Relaxed structures: Ba2In2O5

In Ba2In2O5, one In atom in 8 (6-fold site) was replaced by Zn, Cd or Pb. All runs used one cell of 36 atoms, in which the atoms and the lattice relaxed.

Ba2In2O5 (Ima2), relaxed in PBE0:
{"group": "Ima2", "cell": {"a": 16.616, "b": 6.143, "c": 5.977}, "sites": [["Ba", "8c", 0.1086, 0.0175, 0.0002], ["In", "4a", 0, 0, 0.4948], ["In", "4b", 0.25, 0.5654, 0.028], ["O", "4b", 0.25, 0.6329, 0.3701], ["O", "8c", 0.0084, 0.7458, 0.2482], ["O", "8c", 0.1378, 0.0556, 0.4725]]}

Zn substituting for In (6-fold site) in Ba2In2O5 (Ima2), 1 in 8, spin-polarized, relaxed in r2SCAN:
36
Lattice="0.0194 -6.0333 -5.8679 -0.0219 6.0283 -5.8628 8.5104 2.9862 -2.9297" pbc="T T T"
O 8.406 4.443 -13.151
O 6.044 2.656 -11.885
Ba 6.658 0.099 -11.751
Zn 8.503 2.982 -11.763
Ba 1.862 0.068 -11.671
O 8.412 4.424 -10.329
O 0.095 -1.484 -10.236
O 4.224 3.76 -9.51
O 2.467 0.316 -8.986
O 6.267 0.219 -8.907
Ba 6.645 2.913 -8.884
O 6.174 6.244 -8.931
Ba 1.843 2.873 -8.809
In 8.497 6.001 -8.832
In 4.327 -0.393 -8.654
In 4.218 5.649 -8.63
O 0.1 -1.426 -7.415
O 8.391 4.516 -7.365
O 0.09 4.536 -7.337
O 4.259 -0.767 -6.592
O 4.236 5.266 -6.574
O 2.264 -3.261 -6.006
Ba 1.855 0.082 -5.953
O 6.178 2.686 -6.042
O 2.313 2.761 -5.979
In 0.01 -3.021 -5.905
Ba 6.663 0.005 -5.878
In 4.201 -2.659 -5.706
In 4.27 3.365 -5.713
O 0.126 -1.527 -4.434
O 8.388 4.472 -4.408
O 4.279 3.735 -3.653
O 2.33 0.305 -3.081
In 0.001 -0.001 -2.973
Ba 1.85 2.984 -2.957
Ba 6.652 2.899 -2.863

Zn substituting for In (6-fold site) in Ba2In2O5 (Ima2), 1 in 8, spin-polarized, relaxed in PBEsol:
36
Lattice="0.0158 -6.0364 -5.8329 -0.0168 6.0358 -5.8323 8.4186 2.9958 -2.9155" pbc="T T T"
O 6.008 2.66 -11.829
Ba 6.591 0.128 -11.681
Ba 1.834 0.082 -11.601
O 8.315 4.434 -10.272
O 0.102 -1.482 -10.173
O 4.179 3.754 -9.441
O 2.412 0.331 -8.944
O 6.186 0.272 -8.881
O 6.108 6.297 -8.906
Zn -0.001 -0.002 -8.782
Ba 1.822 2.862 -8.756
Ba 6.581 2.915 -8.836
In 8.409 6.016 -8.785
In 4.268 -0.392 -8.606
In 4.173 5.654 -8.583
O 0.113 -1.43 -7.362
O 8.324 -1.565 -7.25
O 0.112 4.545 -7.293
O 8.28 4.536 -7.323
O 4.213 -0.748 -6.538
O 4.194 5.292 -6.52
O 2.25 -3.308 -5.994
O 2.292 2.731 -5.962
O 6.115 2.658 -6.035
In 0.009 -3.021 -5.871
Ba 1.831 0.095 -5.914
In 8.417 2.996 -5.871
Ba 6.595 0.025 -5.845
In 4.164 -2.651 -5.674
In 4.231 3.379 -5.681
O 0.148 -1.528 -4.402
O 8.275 4.475 -4.383
O 4.234 3.727 -3.615
O 2.302 0.344 -3.087
Ba 1.828 2.974 -2.94
Ba 6.588 2.899 -2.841

Zn substituting for In (6-fold site) in Ba2In2O5 (Ima2), 1 in 8, spin-polarized, relaxed in r2SCAN+rVV10:
36
Lattice="0.02 -5.9897 -5.8375 -0.0206 5.9889 -5.8366 8.5011 2.9673 -2.9179" pbc="T T T"
O 8.402 4.422 -13.095
O 6.06 2.659 -11.822
Ba 6.652 0.095 -11.695
Zn 8.495 2.965 -11.709
Ba 1.861 0.065 -11.621
O 8.407 4.391 -10.286
O 0.092 -1.463 -10.183
O 4.219 3.731 -9.464
O 6.259 0.216 -8.867
O 2.446 0.302 -8.934
O 6.174 6.2 -8.89
Ba 1.844 2.864 -8.767
Ba 6.637 2.902 -8.843
In 8.488 5.964 -8.793
In 4.318 -0.377 -8.615
In 4.216 5.623 -8.596
O 0.097 -1.419 -7.375
O 0.092 4.504 -7.304
O 8.381 4.492 -7.333
O 4.256 -0.752 -6.555
O 4.232 5.24 -6.542
O 2.265 -3.234 -5.976
O 6.175 2.673 -6.011
In 0.012 -2.998 -5.876
Ba 6.657 -0.004 -5.853
Ba 1.856 0.076 -5.921
O 2.305 2.752 -5.947
In 4.204 -2.649 -5.684
In 4.265 3.336 -5.691
O 0.128 -1.514 -4.41
O 8.38 4.441 -4.392
O 4.274 3.704 -3.633
O 2.325 0.302 -3.068
In 0.002 0 -2.96
Ba 6.646 2.889 -2.86
Ba 1.848 2.976 -2.946

Zn substituting for In (6-fold site) in Ba2In2O5 (Ima2), 1 in 8, spin-polarized, relaxed in HSE06:
36
Lattice="0.0197 -6.0489 -5.8772 -0.0196 6.0508 -5.8792 8.4509 2.9986 -2.9397" pbc="T T T"
O 8.333 4.475 -13.184
O 5.978 2.638 -11.938
Ba 6.613 0.116 -11.776
Zn 8.433 3 -11.792
Ba 1.849 0.094 -11.687
O 8.34 4.441 -10.357
O 0.11 -1.484 -10.251
O 4.271 -2.292 -9.539
O 4.197 3.787 -9.539
O 2.488 0.365 -9.033
O 6.124 6.291 -8.963
In 8.46 -0.029 -8.854
O 6.222 0.249 -8.938
Ba 6.603 2.915 -8.897
Ba 1.833 2.876 -8.826
In 4.305 -0.4 -8.662
In 4.193 5.659 -8.642
O 0.114 -1.43 -7.431
O 8.326 4.543 -7.39
O 0.099 4.548 -7.348
O 4.23 -0.77 -6.605
O 4.204 5.274 -6.594
O 6.121 2.684 -6.069
O 2.253 -3.283 -6.029
Ba 1.839 0.095 -5.956
O 2.306 2.746 -5.998
Ba 6.621 0.036 -5.889
In -0.009 3.028 -5.915
In 4.171 -2.65 -5.711
In 4.238 3.391 -5.715
O 0.135 -1.531 -4.441
O 8.322 4.489 -4.422
O 2.328 0.323 -3.1
In 0.004 0.001 -2.977
Ba 1.836 2.971 -2.961
Ba 6.609 2.895 -2.869

Zn substituting for In (6-fold site) in Ba2In2O5 (Ima2), 1 in 8, spin-polarized, relaxed in PBE0:
36
Lattice="0.02 -6.0439 -5.8739 -0.02 6.046 -5.876 8.4545 2.9957 -2.9381" pbc="T T T"
O 8.338 4.469 -13.175
O 5.979 2.637 -11.931
Ba 6.616 0.114 -11.769
Zn 8.438 2.997 -11.786
Ba 1.85 0.093 -11.681
O 8.344 4.436 -10.353
O 0.11 -1.48 -10.244
O 4.273 -2.291 -9.533
O 4.199 3.784 -9.534
O 2.49 0.363 -9.027
O 6.127 6.283 -8.958
O 6.225 0.246 -8.932
Ba 6.605 2.913 -8.892
In 8.463 -0.029 -8.849
Ba 1.834 2.875 -8.821
In 4.307 -0.399 -8.657
In 4.195 5.655 -8.638
O 0.112 -1.428 -7.428
O 8.33 4.539 -7.386
O 0.097 4.544 -7.344
O 4.232 -0.769 -6.601
O 4.205 5.27 -6.591
O 6.124 2.683 -6.065
O 2.253 -3.278 -6.025
Ba 1.84 0.094 -5.953
O 2.306 2.746 -5.994
Ba 6.623 0.033 -5.886
In -0.009 3.025 -5.912
In 4.172 -2.649 -5.708
In 4.239 3.387 -5.712
O 0.134 -1.529 -4.439
O 8.326 4.486 -4.419
O 2.329 0.321 -3.097
In 0.004 0.001 -2.975
Ba 1.836 2.97 -2.96
Ba 6.612 2.894 -2.867

Cd substituting for In (6-fold site) in Ba2In2O5 (Ima2), 1 in 8, relaxed in r2SCAN:
36
Lattice="0.0146 -6.1421 -5.9518 -0.0147 6.1392 -5.9489 8.4166 3.05 -2.9744" pbc="T T T"
O 5.973 2.646 -12.098
Ba 1.851 0.1 -11.864
Ba 6.577 0.093 -11.909
O 8.279 4.594 -10.393
O 4.24 -2.288 -9.689
O 4.195 3.882 -9.694
O 2.446 0.395 -9.153
O 6.164 0.295 -9.066
O 6.097 6.432 -9.069
Cd 0.002 -0.003 -8.954
In 8.421 -0.021 -8.955
Ba 6.567 2.953 -8.958
Ba 1.837 2.95 -8.932
In 4.265 -0.401 -8.778
In 4.188 5.746 -8.76
O 8.28 -1.494 -7.462
O 8.287 4.603 -7.451
O 0.15 -1.54 -7.425
O 0.112 4.626 -7.442
O 4.207 -0.816 -6.722
O 4.19 5.315 -6.712
O 2.263 -3.375 -6.093
O 2.307 2.743 -6.086
O 6.104 2.725 -6.124
Ba 1.842 0.094 -5.977
Ba 6.578 0.068 -5.951
In -0.003 3.067 -5.979
In 4.166 -2.694 -5.797
In 4.213 3.443 -5.79
O 0.132 -1.538 -4.468
O 0.129 4.54 -4.496
O 8.285 4.546 -4.479
O 2.31 0.329 -3.127
In 0 -0.001 -3.001
Ba 1.84 2.981 -2.978
Ba 6.573 2.946 -2.929

Cd substituting for In (6-fold site) in Ba2In2O5 (Ima2), 1 in 8, relaxed in PBEsol:
36
Lattice="0.0119 -6.139 -5.9185 -0.012 6.1361 -5.9155 8.3283 3.0519 -2.9577" pbc="T T T"
O 5.918 2.626 -12.057
Ba 1.825 0.112 -11.79
Ba 6.512 0.112 -11.835
O 8.179 4.585 -10.332
O 4.193 -2.306 -9.613
O 4.152 3.858 -9.619
O 2.414 0.419 -9.13
O 6.093 0.332 -9.045
O 6.034 6.464 -9.045
Cd 0.005 -0.004 -8.9
In 8.329 -0.018 -8.902
Ba 1.813 2.934 -8.876
Ba 6.506 2.944 -8.901
In 4.214 -0.405 -8.729
In 4.146 5.737 -8.711
O 0.166 -1.529 -7.379
O 8.175 -1.489 -7.406
O 0.128 4.629 -7.391
O 8.183 4.61 -7.402
O 4.162 -0.792 -6.664
O 4.148 5.336 -6.653
O 2.243 -3.409 -6.087
O 2.285 2.71 -6.077
O 6.04 2.695 -6.121
Ba 1.817 0.104 -5.933
Ba 6.513 0.084 -5.911
In 8.324 3.05 -5.938
In 0 3.065 -5.942
In 4.126 -2.685 -5.765
In 4.171 3.45 -5.756
O 0.142 4.538 -4.457
O 0.147 -1.545 -4.437
O 8.181 4.544 -4.446
O 2.286 0.36 -3.139
Ba 1.816 2.966 -2.953
Ba 6.511 2.938 -2.903

Cd substituting for In (6-fold site) in Ba2In2O5 (Ima2), 1 in 8, relaxed in r2SCAN+rVV10:
36
Lattice="0.0153 -6.106 -5.9222 -0.0153 6.1026 -5.9188 8.4015 3.0309 -2.9594" pbc="T T T"
O 5.972 2.636 -12.033
Ba 1.848 0.092 -11.807
Ba 6.566 0.084 -11.849
O 8.265 4.563 -10.343
O 4.233 -2.283 -9.636
O 4.187 3.853 -9.641
O 2.432 0.387 -9.104
O 6.157 0.288 -9.021
O 6.093 6.389 -9.023
Cd 0.005 -0.003 -8.91
In 8.406 -0.023 -8.91
Ba 1.832 2.94 -8.887
Ba 6.555 2.94 -8.917
In 4.256 -0.392 -8.738
In 4.181 5.721 -8.72
O 0.149 -1.529 -7.389
O 8.266 -1.489 -7.422
O 0.111 4.599 -7.404
O 8.271 4.575 -7.414
O 4.2 -0.806 -6.684
O 4.183 5.289 -6.674
O 2.255 -3.353 -6.063
O 2.297 2.732 -6.055
O 6.099 2.71 -6.093
Ba 1.839 0.087 -5.948
Ba 6.566 0.058 -5.922
In -0.004 3.049 -5.949
In 8.398 3.029 -5.946
In 4.16 -2.688 -5.771
In 4.206 3.413 -5.764
O 0.127 4.515 -4.47
O 8.269 4.52 -4.456
O 0.132 -1.531 -4.447
O 2.301 0.324 -3.111
Ba 1.837 2.972 -2.963
Ba 6.562 2.935 -2.915

Pb substituting for In (6-fold site) in Ba2In2O5 (Ima2), 1 in 8, spin-polarized, relaxed in r2SCAN:
36
Lattice="0.0042 -6.2197 -6.034 -0.0043 6.2222 -6.0366 8.3384 3.1055 -3.0183" pbc="T T T"
O 5.986 2.686 -12.284
Ba 1.836 0.122 -12.1
Ba 6.511 0.054 -12.066
O 8.158 4.675 -10.521
O 4.167 -2.255 -9.86
O 4.18 3.976 -9.877
O 2.351 0.42 -9.256
O 6.069 0.354 -9.217
O 6.051 6.584 -9.21
Pb 0 0.002 -9.081
In 8.334 0 -9.075
Ba 1.83 3.055 -9.05
Ba 6.5 2.996 -9.003
In 4.193 -0.396 -8.894
In 4.182 5.828 -8.901
O 8.161 -1.479 -7.576
O 0.141 4.703 -7.551
O 0.172 -1.565 -7.506
O 8.197 4.673 -7.539
O 4.162 5.347 -6.858
O 4.168 -0.852 -6.844
O 2.268 -3.454 -6.183
O 2.29 2.732 -6.206
O 6.039 2.77 -6.178
In 0.004 3.109 -6.06
Ba 1.831 0.103 -5.987
Ba 6.507 0.138 -6.022
In 4.152 -2.716 -5.886
In 4.15 3.502 -5.873
O 0.184 4.584 -4.563
O 0.133 -1.566 -4.518
O 8.203 4.625 -4.534
O 2.3 0.339 -3.169
In -0.001 0.001 -3.036
Ba 1.83 2.968 -3.004
Ba 6.508 2.994 -3.049

Pb substituting for In (6-fold site) in Ba2In2O5 (Ima2), 1 in 8, spin-polarized, relaxed in PBEsol:
36
Lattice="0.0031 -6.2144 -6.0038 -0.0033 6.2169 -6.0063 8.2524 3.1041 -3.003" pbc="T T T"
O 5.928 2.66 -12.258
Ba 1.812 0.135 -12.033
Ba 6.449 0.068 -11.996
O 8.056 4.66 -10.461
O 4.12 -2.279 -9.787
O 4.137 3.944 -9.803
O 2.324 0.445 -9.244
O 5.998 0.387 -9.209
O 5.988 6.609 -9.199
Pb 0 0.002 -9.032
In 8.246 0.001 -9.026
Ba 1.806 3.04 -8.997
Ba 6.438 2.982 -8.944
In 4.141 5.814 -8.855
In 4.145 -0.402 -8.847
O 0.188 -1.551 -7.46
O 8.057 -1.473 -7.526
O 0.156 4.704 -7.504
O 8.1 4.679 -7.492
O 4.125 -0.824 -6.787
O 4.122 5.372 -6.799
O 2.249 -3.482 -6.185
O 2.269 2.7 -6.216
O 5.974 2.74 -6.176
Ba 6.443 0.152 -5.98
In 0.006 3.106 -6.027
In 4.113 -2.706 -5.854
Ba 1.808 0.117 -5.945
In 4.105 3.508 -5.842
O 0.144 -1.573 -4.487
O 0.201 4.576 -4.527
O 8.104 4.617 -4.501
O 2.279 0.368 -3.184
In 0 0.001 -3.017
Ba 1.807 2.954 -2.976
Ba 6.445 2.98 -3.028

Pb substituting for In (6-fold site) in Ba2In2O5 (Ima2), 1 in 8, spin-polarized, relaxed in r2SCAN+rVV10:
36
Lattice="0.0042 -6.1845 -6.0032 -0.0042 6.1872 -6.006 8.3174 3.088 -3.003" pbc="T T T"
O 5.987 2.675 -12.217
Ba 6.493 0.046 -12.004
Ba 1.833 0.114 -12.037
O 8.133 4.644 -10.47
O 4.155 -2.244 -9.811
O 4.17 3.953 -9.827
O 2.33 0.415 -9.204
O 6.06 0.351 -9.173
O 6.045 6.548 -9.161
Pb 0 0.002 -9.033
In 8.313 0 -9.028
Ba 1.827 3.046 -9.004
Ba 6.481 2.986 -8.959
In 4.18 -0.382 -8.855
In 4.172 5.807 -8.861
O 0.175 -1.551 -7.469
O 8.136 -1.475 -7.533
O 8.175 4.649 -7.501
O 0.143 4.676 -7.51
O 4.159 -0.846 -6.811
O 4.152 5.319 -6.824
O 2.255 -3.434 -6.15
O 2.275 2.717 -6.178
O 6.032 2.756 -6.147
Ba 1.829 0.094 -5.958
Ba 6.487 0.13 -5.99
In 0.005 3.091 -6.028
In 4.144 -2.713 -5.861
In 4.139 3.471 -5.85
O 0.134 -1.56 -4.495
O 0.188 4.563 -4.535
O 8.18 4.6 -4.508
O 2.286 0.336 -3.153
In -0.001 0.001 -3.021
Ba 1.828 2.958 -2.987
Ba 6.49 2.986 -3.032

Pb substituting for In (6-fold site) in Ba2In2O5 (Ima2), 1 in 8, spin-polarized, relaxed in HSE06 (doubtful):
36
Lattice="0.0041 -6.2296 -6.0323 -0.004 6.2289 -6.0316 8.293 3.1091 -3.0159" pbc="T T T"
O 5.942 2.682 -12.285
Ba 1.82 0.137 -12.092
Ba 6.481 0.069 -12.056
O 8.111 4.681 -10.518
O 4.156 3.972 -9.857
O 4.144 -2.265 -9.843
O 2.352 0.424 -9.262
O 6.022 0.363 -9.222
O 6.002 6.602 -9.218
Pb 0.001 0 -9.078
In 8.289 -0.002 -9.072
Ba 1.814 3.038 -9.042
Ba 6.471 2.981 -8.993
In 4.169 -0.413 -8.877
In 4.159 5.816 -8.883
O 8.116 -1.482 -7.575
O 0.173 -1.569 -7.505
O 0.146 4.707 -7.549
O 8.147 4.678 -7.536
O 4.145 -0.85 -6.829
O 4.141 5.36 -6.84
O 2.27 -3.472 -6.194
O 2.292 2.724 -6.214
O 5.991 2.759 -6.186
In 0.005 3.111 -6.058
In 8.292 3.109 -6.052
Ba 1.817 0.121 -5.978
Ba 6.478 0.152 -6.016
In 4.13 -2.707 -5.871
In 4.128 3.521 -5.857
O 0.186 4.586 -4.562
O 0.14 -1.566 -4.516
O 8.151 4.627 -4.536
O 2.302 0.353 -3.178
Ba 1.813 2.957 -2.998
Ba 6.478 2.979 -3.044

Pb substituting for In (6-fold site) in Ba2In2O5 (Ima2), 1 in 8, spin-polarized, relaxed in PBE0 (doubtful):
36
Lattice="0.0042 -6.2281 -6.0303 -0.0041 6.2274 -6.0295 8.2925 3.1082 -3.0148" pbc="T T T"
O 5.941 2.681 -12.282
Ba 1.82 0.136 -12.087
Ba 6.481 0.068 -12.052
O 8.111 4.68 -10.514
O 4.156 3.972 -9.855
O 4.144 -2.264 -9.841
O 2.352 0.424 -9.259
O 6.022 0.362 -9.218
O 6.002 6.6 -9.214
Pb 0.001 0 -9.075
In 8.288 -0.002 -9.069
Ba 1.814 3.039 -9.039
Ba 6.471 2.981 -8.99
In 4.169 -0.413 -8.874
In 4.159 5.815 -8.88
O 8.115 -1.482 -7.573
O 0.173 -1.569 -7.502
O 0.146 4.706 -7.546
O 8.147 4.677 -7.533
O 4.145 -0.85 -6.827
O 4.141 5.357 -6.839
O 2.269 -3.47 -6.191
O 2.292 2.724 -6.211
O 5.991 2.758 -6.183
In 0.005 3.11 -6.056
Ba 1.817 0.119 -5.976
Ba 6.477 0.151 -6.014
In 8.292 3.108 -6.05
In 4.13 -2.707 -5.87
In 4.127 3.52 -5.855
O 0.186 4.585 -4.561
O 0.139 -1.565 -4.515
O 8.15 4.625 -4.534
O 2.302 0.352 -3.176
Ba 1.813 2.957 -2.997
Ba 6.477 2.979 -3.043
